Relaxed structures: Rh3Sn

Superlattices of Rh3Sn and Ir3Sn were built with (111) interfaces. Each has n planes of Rh and then n of Ir, and n was varied. Each stands free: its atoms and lattice relaxed, so the two kinds of layer share one in-plane lattice. The two pure crystals are given unstrained, in the same structure.

Rh3Sn (Pm-3m), relaxed in PBEsol (GPAW):
{"group": "Pm-3m", "cell": {"a": 3.914}, "sites": [["Rh", "3c", 0, 0.5, 0.5], ["Sn", "1a", 0, 0, 0]]}

Ir3Rh3Sn2 (R-3m), 1 + 1 superlattice, relaxed in PBEsol (GPAW):
{"group": "R-3m", "cell": {"a": 5.551, "c": 13.604}, "sites": [["Ir", "9e", 0, 0.5, 0], ["Rh", "9d", 0, 0.5, 0.5], ["Sn", "3a", 0, 0, 0], ["Sn", "3b", 0, 0, 0.5]]}

Ir3Rh3Sn2 (R-3m), 2 + 2 superlattice, relaxed in r2SCAN (VASP):
{"group": "R-3m", "cell": {"a": 5.581, "c": 27.343}, "sites": [["Ir", "18h", 0.0003, 0.5002, 0.3745], ["Rh", "18h", 0.0014, 0.5007, 0.8752], ["Sn", "6c", 0, 0, 0.1254], ["Sn", "6c", 0, 0, 0.3764]]}

Ir3Rh3Sn2 (R-3m), 2 + 2 superlattice, relaxed in PBEsol (GPAW):
{"group": "R-3m", "cell": {"a": 5.552, "c": 27.208}, "sites": [["Ir", "18h", 0.0002, 0.5001, 0.8744], ["Rh", "18h", 0.0014, 0.5007, 0.3753], ["Sn", "6c", 0, 0, 0.1237], ["Sn", "6c", 0, 0, 0.3745]]}

Ir3Sn (Pm-3m), relaxed in PBEsol (GPAW):
{"group": "Pm-3m", "cell": {"a": 3.936}, "sites": [["Ir", "3c", 0, 0.5, 0.5], ["Sn", "1a", 0, 0, 0]]}
